Relaxed structures: LiF

In LiF, a fraction x of the Li atoms was replaced by Cs. Every composition used one cell of 8 atoms with 4 of these sites, and the atoms and the lattice relaxed.

LiF (Fm-3m), relaxed in optB88-vdW (CP2K):
{"group": "Fm-3m", "cell": {"a": 4.05}, "sites": [["F", "4b", 0, 0, 0.5], ["Li", "4a", 0, 0, 0]]}

CsLi3F4 (Pm-3m), unstable to distortion according to a learned potential, relaxed in PBE (Quantum ESPRESSO):
{"group": "Pm-3m", "cell": {"a": 5.16}, "sites": [["Cs", "1a", 0, 0, 0], ["F", "1b", 0.5, 0.5, 0.5], ["F", "3d", 0, 0, 0.5], ["Li", "3c", 0, 0.5, 0.5]]}

CsLi3F4 (Pm-3m), unstable to distortion according to a learned potential, relaxed in optB88-vdW (CP2K):
{"group": "Pm-3m", "cell": {"a": 5.187}, "sites": [["Cs", "1a", 0, 0, 0], ["F", "1b", 0.5, 0.5, 0.5], ["F", "3d", 0, 0, 0.5], ["Li", "3c", 0, 0.5, 0.5]]}

CsLiF2 (P4/mmm), relaxed in PBEsol (VASP):
{"group": "P4/mmm", "cell": {"a": 3.912, "c": 5.464}, "sites": [["Cs", "1a", 0, 0, 0], ["F", "1b", 0, 0, 0.5], ["F", "1c", 0.5, 0.5, 0], ["Li", "1d", 0.5, 0.5, 0.5]]}

CsLiF2 (P4/mmm), relaxed in PBE (Quantum ESPRESSO):
{"group": "P4/mmm", "cell": {"a": 3.986, "c": 5.549}, "sites": [["Cs", "1a", 0, 0, 0], ["F", "1b", 0, 0, 0.5], ["F", "1c", 0.5, 0.5, 0], ["Li", "1d", 0.5, 0.5, 0.5]]}

CsLiF2 (P4/mmm), relaxed in optB88-vdW (CP2K):
{"group": "P4/mmm", "cell": {"a": 3.98, "c": 5.576}, "sites": [["Cs", "1a", 0, 0, 0], ["F", "1b", 0, 0, 0.5], ["F", "1c", 0.5, 0.5, 0], ["Li", "1d", 0.5, 0.5, 0.5]]}

Cs3LiF4 (Pm-3m), unstable to distortion according to a learned potential, relaxed in PBE (Quantum ESPRESSO):
{"group": "Pm-3m", "cell": {"a": 5.895}, "sites": [["Cs", "3d", 0, 0, 0.5], ["F", "1a", 0, 0, 0], ["F", "3c", 0, 0.5, 0.5], ["Li", "1b", 0.5, 0.5, 0.5]]}

Cs3LiF4 (Pm-3m), unstable to distortion according to a learned potential, relaxed in optB88-vdW (CP2K):
{"group": "Pm-3m", "cell": {"a": 5.869}, "sites": [["Cs", "3d", 0, 0, 0.5], ["F", "1a", 0, 0, 0], ["F", "3c", 0, 0.5, 0.5], ["Li", "1b", 0.5, 0.5, 0.5]]}

CsF (Fm-3m), relaxed in optB88-vdW (CP2K):
{"group": "Fm-3m", "cell": {"a": 6.05}, "sites": [["Cs", "4a", 0, 0, 0], ["F", "4b", 0, 0, 0.5]]}
